Relaxed structures: MnFe2Ni3

Biaxial strain was applied to MnFe2Ni3 in the (100) plane. Positive strain is tensile. Indices refer to the conventional cell of the ordered crystal (Pmmm). On the tetragonal axes of the simpler crystal in which Mn and Fe aren't told apart, (100) is of the type {100}. The atoms and the rest of the lattice relaxed, so that the only stress is the imposed one.

MnFe2Ni3 (Pmmm), spin-polarized, relaxed in r2SCAN (GPAW) (doubtful):
{"group": "Pmmm", "cell": {"a": 2.617, "b": 3.403, "c": 7.857}, "sites": [["Fe", "2q", 0, 0, 0.1618], ["Mn", "1c", 0, 0, 0.5], ["Ni", "1f", 0.5, 0.5, 0], ["Ni", "2t", 0.5, 0.5, 0.327]]}

MnFe2Ni3 (Pmmm), -1.5% biaxial strain in the (100) plane, spin-polarized, relaxed in PBEsol (VASP):
{"group": "Pmmm", "cell": {"a": 2.471, "b": 3.494, "c": 7.263}, "sites": [["Fe", "2q", 0, 0, 0.1665], ["Mn", "1c", 0, 0, 0.5], ["Ni", "1f", 0.5, 0.5, 0], ["Ni", "2t", 0.5, 0.5, 0.334]]}

MnFe2Ni3 (Pmmm), -0.75% biaxial strain in the (100) plane, spin-polarized, relaxed in PBEsol (VASP):
{"group": "Pmmm", "cell": {"a": 2.46, "b": 3.521, "c": 7.318}, "sites": [["Fe", "2q", 0, 0, 0.1662], ["Mn", "1c", 0, 0, 0.5], ["Ni", "1f", 0.5, 0.5, 0], ["Ni", "2t", 0.5, 0.5, 0.3339]]}

MnFe2Ni3 (Pmmm), +0.75% biaxial strain in the (100) plane, spin-polarized, relaxed in PBEsol (VASP):
{"group": "Pmmm", "cell": {"a": 2.443, "b": 3.574, "c": 7.429}, "sites": [["Fe", "2q", 0, 0, 0.1651], ["Mn", "1c", 0, 0, 0.5], ["Ni", "1f", 0.5, 0.5, 0], ["Ni", "2t", 0.5, 0.5, 0.3335]]}

MnFe2Ni3 (Pmmm), +1.5% biaxial strain in the (100) plane, spin-polarized, relaxed in PBEsol (VASP):
{"group": "Pmmm", "cell": {"a": 2.438, "b": 3.6, "c": 7.484}, "sites": [["Fe", "2q", 0, 0, 0.1638], ["Mn", "1c", 0, 0, 0.5], ["Ni", "1f", 0.5, 0.5, 0], ["Ni", "2t", 0.5, 0.5, 0.3328]]}

MnFe2Ni3 (Pmmm), +1.5% biaxial strain in the (100) plane, spin-polarized, relaxed in r2SCAN (GPAW) (doubtful):
{"group": "Pmmm", "cell": {"a": 2.583, "b": 3.454, "c": 7.963}, "sites": [["Fe", "2q", 0, 0, 0.1632], ["Mn", "1c", 0, 0, 0.5], ["Ni", "1f", 0.5, 0.5, 0], ["Ni", "2t", 0.5, 0.5, 0.327]]}

MnFe2Ni3 (Pmmm), +1.5% biaxial strain in the (100) plane, other dimensions held, spin-polarized, relaxed in PBEsol (VASP):
{"group": "Pmmm", "cell": {"a": 2.45, "b": 3.6, "c": 7.484}, "sites": [["Fe", "2q", 0, 0, 0.1633], ["Mn", "1c", 0, 0, 0.5], ["Ni", "1f", 0.5, 0.5, 0], ["Ni", "2t", 0.5, 0.5, 0.3324]]}
